Relaxed structures: MgZn2S3

In MgZn2S3, one Zn atom in 8 (site 1 of 2) was replaced by Cu or Ga. All runs used one cell of 24 atoms, in which the atoms and the lattice relaxed.

Cu substituting for Zn (site 1 of 2) in MgZn2S3 (R3m), 1 in 8, spin-polarized, relaxed in PBEsol (Quantum ESPRESSO):
{"group": "R3m", "cell": {"a": 7.647, "c": 28.48}, "sites": [["Cu", "3a", 0, 0, 0.0012], ["Mg", "3a", 0, 0, 0.2225], ["Mg", "9b", 0.1667, 0.3334, 0.5563], ["S", "3a", 0, 0, 0.0815], ["S", "3a", 0, 0, 0.3085], ["S", "3a", 0, 0, 0.5242], ["S", "9b", 0.0002, 0.5001, 0.5243], ["S", "9b", 0.1669, 0.3338, 0.4166], ["S", "9b", 0.1693, 0.3387, 0.6422], ["Zn", "3a", 0, 0, 0.4429], ["Zn", "9b", 0.1676, 0.3352, 0.3351], ["Zn", "9b", 0.1684, 0.3368, 0.7763]]}

Ga substituting for Zn (site 1 of 2) in MgZn2S3 (R3m), 1 in 8, spin-polarized, relaxed in PBEsol (Quantum ESPRESSO):
{"group": "R3m", "cell": {"a": 7.766, "c": 28.45}, "sites": [["Ga", "3a", 0, 0, 0.0001], ["Mg", "3a", 0, 0, 0.2222], ["Mg", "9b", 0.0035, 0.5018, 0.2215], ["S", "3a", 0, 0, 0.086], ["S", "3a", 0, 0, 0.309], ["S", "3a", 0, 0, 0.523], ["S", "9b", 0.0007, 0.5004, 0.5254], ["S", "9b", 0.0133, 0.5066, 0.3077], ["S", "9b", 0.1671, 0.3342, 0.417], ["Zn", "3a", 0, 0, 0.4417], ["Zn", "9b", 0.0007, 0.5003, 0.0019], ["Zn", "9b", 0.0021, 0.501, 0.4436]]}
